Relaxed structures: FePdPt2

A uniaxial stress strained FePdPt2 along [110]. Positive strain is tensile. The atoms and the rest of the lattice relaxed, so that the only stress is the imposed one.

FePdPt2 (P4/mmm), spin-polarized, relaxed in N12 (VASP):
{"group": "P4/mmm", "cell": {"a": 3.858, "c": 3.841}, "sites": [["Fe", "1a", 0, 0, 0], ["Pd", "1c", 0.5, 0.5, 0], ["Pt", "2e", 0, 0.5, 0.5]]}

FePdPt2 (P4/mmm), -1.5% uniaxial strain along [110], spin-polarized, relaxed in r2SCAN (our DFT code):
{"group": "Cmmm", "cell": {"a": 5.413, "b": 5.502, "c": 3.899}, "sites": [["Fe", "2a", 0, 0, 0], ["Pd", "2b", 0, 0.5, 0], ["Pt", "4f", 0.25, 0.25, 0.5]]}

FePdPt2 (P4/mmm), -1.5% uniaxial strain along [110], spin-polarized, relaxed in PBEsol (our DFT code):
{"group": "Cmmm", "cell": {"a": 5.363, "b": 5.452, "c": 3.87}, "sites": [["Fe", "2a", 0, 0, 0], ["Pd", "2b", 0, 0.5, 0], ["Pt", "4f", 0.25, 0.25, 0.5]]}

FePdPt2 (P4/mmm), -1.5% uniaxial strain along [110], spin-polarized, relaxed in N12 (VASP):
{"group": "Cmmm", "cell": {"a": 5.375, "b": 5.458, "c": 3.877}, "sites": [["Fe", "2a", 0, 0, 0], ["Pd", "2b", 0, 0.5, 0], ["Pt", "4f", 0.25, 0.25, 0.5]]}

FePdPt2 (P4/mmm), -1.5% uniaxial strain along [110], spin-polarized, relaxed in HSE06 (our DFT code):
{"group": "Cmmm", "cell": {"a": 5.433, "b": 5.524, "c": 3.874}, "sites": [["Fe", "2a", 0, 0, 0], ["Pd", "2b", 0, 0.5, 0], ["Pt", "4f", 0.25, 0.25, 0.5]]}

FePdPt2 (P4/mmm), -0.75% uniaxial strain along [110], spin-polarized, relaxed in r2SCAN (our DFT code):
{"group": "Cmmm", "cell": {"a": 5.454, "b": 5.499, "c": 3.882}, "sites": [["Fe", "2a", 0, 0, 0], ["Pd", "2b", 0, 0.5, 0], ["Pt", "4f", 0.25, 0.25, 0.5]]}

FePdPt2 (P4/mmm), -0.75% uniaxial strain along [110], spin-polarized, relaxed in PBEsol (our DFT code):
{"group": "Cmmm", "cell": {"a": 5.404, "b": 5.448, "c": 3.854}, "sites": [["Fe", "2a", 0, 0, 0], ["Pd", "2b", 0, 0.5, 0], ["Pt", "4f", 0.25, 0.25, 0.5]]}

FePdPt2 (P4/mmm), -0.75% uniaxial strain along [110], spin-polarized, relaxed in N12 (VASP):
{"group": "Cmmm", "cell": {"a": 5.416, "b": 5.458, "c": 3.859}, "sites": [["Fe", "2a", 0, 0, 0], ["Pd", "2b", 0, 0.5, 0], ["Pt", "4f", 0.25, 0.25, 0.5]]}

FePdPt2 (P4/mmm), -0.75% uniaxial strain along [110], spin-polarized, relaxed in HSE06 (our DFT code):
{"group": "Cmmm", "cell": {"a": 5.474, "b": 5.519, "c": 3.858}, "sites": [["Fe", "2a", 0, 0, 0], ["Pd", "2b", 0, 0.5, 0], ["Pt", "4f", 0.25, 0.25, 0.5]]}

FePdPt2 (P4/mmm), +0.75% uniaxial strain along [110], spin-polarized, relaxed in r2SCAN (our DFT code):
{"group": "Cmmm", "cell": {"a": 5.493, "b": 5.537, "c": 3.849}, "sites": [["Fe", "2a", 0, 0, 0], ["Pd", "2b", 0, 0.5, 0], ["Pt", "4f", 0.25, 0.25, 0.5]]}

FePdPt2 (P4/mmm), +0.75% uniaxial strain along [110], spin-polarized, relaxed in PBEsol (our DFT code):
{"group": "Cmmm", "cell": {"a": 5.442, "b": 5.486, "c": 3.822}, "sites": [["Fe", "2a", 0, 0, 0], ["Pd", "2b", 0, 0.5, 0], ["Pt", "4f", 0.25, 0.25, 0.5]]}

FePdPt2 (P4/mmm), +0.75% uniaxial strain along [110], spin-polarized, relaxed in N12 (VASP):
{"group": "Cmmm", "cell": {"a": 5.455, "b": 5.497, "c": 3.823}, "sites": [["Fe", "2a", 0, 0, 0], ["Pd", "2b", 0, 0.5, 0], ["Pt", "4f", 0.25, 0.25, 0.5]]}

FePdPt2 (P4/mmm), +0.75% uniaxial strain along [110], spin-polarized, relaxed in HSE06 (our DFT code):
{"group": "Cmmm", "cell": {"a": 5.514, "b": 5.557, "c": 3.828}, "sites": [["Fe", "2a", 0, 0, 0], ["Pd", "2b", 0, 0.5, 0], ["Pt", "4f", 0.25, 0.25, 0.5]]}

FePdPt2 (P4/mmm), +1.5% uniaxial strain along [110], spin-polarized, relaxed in r2SCAN (our DFT code):
{"group": "Cmmm", "cell": {"a": 5.491, "b": 5.578, "c": 3.83}, "sites": [["Fe", "2a", 0, 0, 0], ["Pd", "2b", 0, 0.5, 0], ["Pt", "4f", 0.25, 0.25, 0.5]]}

FePdPt2 (P4/mmm), +1.5% uniaxial strain along [110], spin-polarized, relaxed in PBEsol (our DFT code):
{"group": "Cmmm", "cell": {"a": 5.44, "b": 5.527, "c": 3.805}, "sites": [["Fe", "2a", 0, 0, 0], ["Pd", "2b", 0, 0.5, 0], ["Pt", "4f", 0.25, 0.25, 0.5]]}

FePdPt2 (P4/mmm), +1.5% uniaxial strain along [110], spin-polarized, relaxed in N12 (VASP):
{"group": "Cmmm", "cell": {"a": 5.454, "b": 5.538, "c": 3.805}, "sites": [["Fe", "2a", 0, 0, 0], ["Pd", "2b", 0, 0.5, 0], ["Pt", "4f", 0.25, 0.25, 0.5]]}

FePdPt2 (P4/mmm), +1.5% uniaxial strain along [110], spin-polarized, relaxed in HSE06 (our DFT code):
{"group": "Cmmm", "cell": {"a": 5.516, "b": 5.598, "c": 3.809}, "sites": [["Fe", "2a", 0, 0, 0], ["Pd", "2b", 0, 0.5, 0], ["Pt", "4f", 0.25, 0.25, 0.5]]}

FePdPt2 (P4/mmm), +1.5% uniaxial strain along [110], other dimensions held, spin-polarized, relaxed in r2SCAN (our DFT code):
{"group": "Cmmm", "cell": {"a": 5.495, "b": 5.578, "c": 3.865}, "sites": [["Fe", "2a", 0, 0, 0], ["Pd", "2b", 0, 0.5, 0], ["Pt", "4f", 0.25, 0.25, 0.5]]}

FePdPt2 (P4/mmm), +1.5% uniaxial strain along [110], other dimensions held, spin-polarized, relaxed in PBEsol (our DFT code):
{"group": "Cmmm", "cell": {"a": 5.445, "b": 5.527, "c": 3.838}, "sites": [["Fe", "2a", 0, 0, 0], ["Pd", "2b", 0, 0.5, 0], ["Pt", "4f", 0.25, 0.25, 0.5]]}

FePdPt2 (P4/mmm), +1.5% uniaxial strain along [110], other dimensions held, spin-polarized, relaxed in N12 (VASP):
{"group": "Cmmm", "cell": {"a": 5.457, "b": 5.538, "c": 3.841}, "sites": [["Fe", "2a", 0, 0, 0], ["Pd", "2b", 0, 0.5, 0], ["Pt", "4f", 0.25, 0.25, 0.5]]}

FePdPt2 (P4/mmm), +1.5% uniaxial strain along [110], other dimensions held, spin-polarized, relaxed in HSE06 (our DFT code):
{"group": "Cmmm", "cell": {"a": 5.515, "b": 5.598, "c": 3.842}, "sites": [["Fe", "2a", 0, 0, 0], ["Pd", "2b", 0, 0.5, 0], ["Pt", "4f", 0.25, 0.25, 0.5]]}
